Relaxed structures: VS2

In VS2, every S atom was replaced by O, Se or Te. Each began in the structure of VS2, and the atoms and the lattice relaxed within its symmetry.

VS2 (P63mc), spin-polarized, relaxed in rVV10 (our DFT code):
{"group": "P6_3mc", "cell": {"a": 3.235, "c": 11.817}, "sites": [["S", "2a", 0, 0, 0.124], ["S", "2b", "1/3", "2/3", 0.8761], ["V", "2b", "1/3", "2/3", 0.4999]]}

VS2 (P63mc), spin-polarized, relaxed in BEEF-vdW (VASP) (doubtful: it relaxed to a cell whose proportions differ from the given one's by over 8%):
{"group": "P6_3mc", "cell": {"a": 3.214, "c": 12.694}, "sites": [["S", "2a", 0, 0, 0.115], ["S", "2b", "1/3", "2/3", 0.8851], ["V", "2b", "1/3", "2/3", 0.5]]}

VS2 (P63mc), spin-polarized, relaxed in r2SCAN+D3(BJ) (our DFT code) (doubtful):
{"group": "P6_3mc", "cell": {"a": 3.244, "c": 11.605}, "sites": [["S", "2a", 0, 0, 0.1228], ["S", "2b", "1/3", "2/3", 0.8774], ["V", "2b", "1/3", "2/3", 0.4999]]}

VS2 (P63mc), spin-polarized, relaxed in HSE06+D3(BJ) (our DFT code) (doubtful):
{"group": "P6_3mc", "cell": {"a": 3.218, "c": 11.233}, "sites": [["S", "2a", 0, 0, 0.1256], ["S", "2b", "1/3", "2/3", 0.8745], ["V", "2b", "1/3", "2/3", 0.4999]]}

VO2 (P63mc), spin-polarized, relaxed in rVV10 (our DFT code):
{"group": "P6_3mc", "cell": {"a": 2.909, "c": 9.023}, "sites": [["O", "2a", 0, 0, 0.1102], ["O", "2b", "1/3", "2/3", 0.8898], ["V", "2b", "1/3", "2/3", 0.5001]]}

VO2 (P63mc), spin-polarized, relaxed in BEEF-vdW (VASP):
{"group": "P6_3mc", "cell": {"a": 2.911, "c": 9.64}, "sites": [["O", "2a", 0, 0, 0.1026], ["O", "2b", "1/3", "2/3", 0.8974], ["V", "2b", "1/3", "2/3", 0.5]]}

VO2 (P63mc), spin-polarized, relaxed in r2SCAN+D3(BJ) (our DFT code):
{"group": "P6_3mc", "cell": {"a": 2.874, "c": 8.98}, "sites": [["O", "2a", 0, 0, 0.1084], ["O", "2b", "1/3", "2/3", 0.8915], ["V", "2b", "1/3", "2/3", 0.5001]]}

VO2 (P63mc), spin-polarized, relaxed in HSE06+D3(BJ) (our DFT code):
{"group": "P6_3mc", "cell": {"a": 2.903, "c": 8.713}, "sites": [["O", "2a", 0, 0, 0.1075], ["O", "2b", "1/3", "2/3", 0.8923], ["V", "2b", "1/3", "2/3", 0.5001]]}

VSe2 (P63mc), spin-polarized, relaxed in rVV10 (our DFT code):
{"group": "P6_3mc", "cell": {"a": 3.404, "c": 12.532}, "sites": [["Se", "2a", 0, 0, 0.1258], ["Se", "2b", "1/3", "2/3", 0.8743], ["V", "2b", "1/3", "2/3", 0.4999]]}

VSe2 (P63mc), spin-polarized, relaxed in BEEF-vdW (VASP):
{"group": "P6_3mc", "cell": {"a": 3.386, "c": 13.327}, "sites": [["Se", "2a", 0, 0, 0.1178], ["Se", "2b", "1/3", "2/3", 0.8822], ["V", "2b", "1/3", "2/3", 0.5]]}

VSe2 (P63mc), spin-polarized, relaxed in r2SCAN+D3(BJ) (our DFT code) (doubtful):
{"group": "P6_3mc", "cell": {"a": 3.394, "c": 12.34}, "sites": [["Se", "2a", 0, 0, 0.1244], ["Se", "2b", "1/3", "2/3", 0.8757], ["V", "2b", "1/3", "2/3", 0.4999]]}

VSe2 (P63mc), spin-polarized, relaxed in HSE06+D3(BJ) (our DFT code):
{"group": "P6_3mc", "cell": {"a": 3.359, "c": 11.827}, "sites": [["Se", "2a", 0, 0, 0.1283], ["Se", "2b", "1/3", "2/3", 0.8718], ["V", "2b", "1/3", "2/3", 0.4999]]}

VTe2 (P63mc), spin-polarized, relaxed in rVV10 (our DFT code):
{"group": "P6_3mc", "cell": {"a": 3.728, "c": 13.387}, "sites": [["Te", "2a", 0, 0, 0.1269], ["Te", "2b", "1/3", "2/3", 0.8733], ["V", "2b", "1/3", "2/3", 0.4998]]}

VTe2 (P63mc), spin-polarized, relaxed in BEEF-vdW (VASP):
{"group": "P6_3mc", "cell": {"a": 3.686, "c": 14.06}, "sites": [["Te", "2a", 0, 0, 0.1219], ["Te", "2b", "1/3", "2/3", 0.8782], ["V", "2b", "1/3", "2/3", 0.4999]]}

VTe2 (P63mc), spin-polarized, relaxed in r2SCAN+D3(BJ) (our DFT code):
{"group": "P6_3mc", "cell": {"a": 3.656, "c": 13.517}, "sites": [["Te", "2a", 0, 0, 0.126], ["Te", "2b", "1/3", "2/3", 0.8741], ["V", "2b", "1/3", "2/3", 0.4999]]}

VTe2 (P63mc), spin-polarized, relaxed in HSE06+D3(BJ) (our DFT code) (doubtful):
{"group": "P6_3mc", "cell": {"a": 3.576, "c": 13.064}, "sites": [["Te", "2a", 0, 0, 0.1322], ["Te", "2b", "1/3", "2/3", 0.8681], ["V", "2b", "1/3", "2/3", 0.4997]]}

VSe2 (P63mc), held on the lattice of VS2, relaxed in rVV10 (our DFT code):
{"group": "P6_3mc", "cell": {"a": 3.235, "c": 11.819}, "sites": [["Se", "2a", 0, 0, 0.1354], ["Se", "2b", "1/3", "2/3", 0.8648], ["V", "2b", "1/3", "2/3", 0.4999]]}

VSe2 (P63mc), held on the lattice of VS2, relaxed in BEEF-vdW (VASP) (doubtful: it relaxed to a cell whose proportions differ from the given one's by over 8%):
{"group": "P6_3mc", "cell": {"a": 3.214, "c": 12.694}, "sites": [["Se", "2a", 0, 0, 0.1276], ["Se", "2b", "1/3", "2/3", 0.8724], ["V", "2b", "1/3", "2/3", 0.5]]}

VSe2 (P63mc), held on the lattice of VS2, relaxed in r2SCAN+D3(BJ) (our DFT code):
{"group": "P6_3mc", "cell": {"a": 3.243, "c": 11.604}, "sites": [["Se", "2a", 0, 0, 0.1338], ["Se", "2b", "1/3", "2/3", 0.8663], ["V", "2b", "1/3", "2/3", 0.4998]]}

VSe2 (P63mc), held on the lattice of VS2, relaxed in HSE06+D3(BJ) (our DFT code):
{"group": "P6_3mc", "cell": {"a": 3.218, "c": 11.236}, "sites": [["Se", "2a", 0, 0, 0.1368], ["Se", "2b", "1/3", "2/3", 0.8634], ["V", "2b", "1/3", "2/3", 0.4998]]}
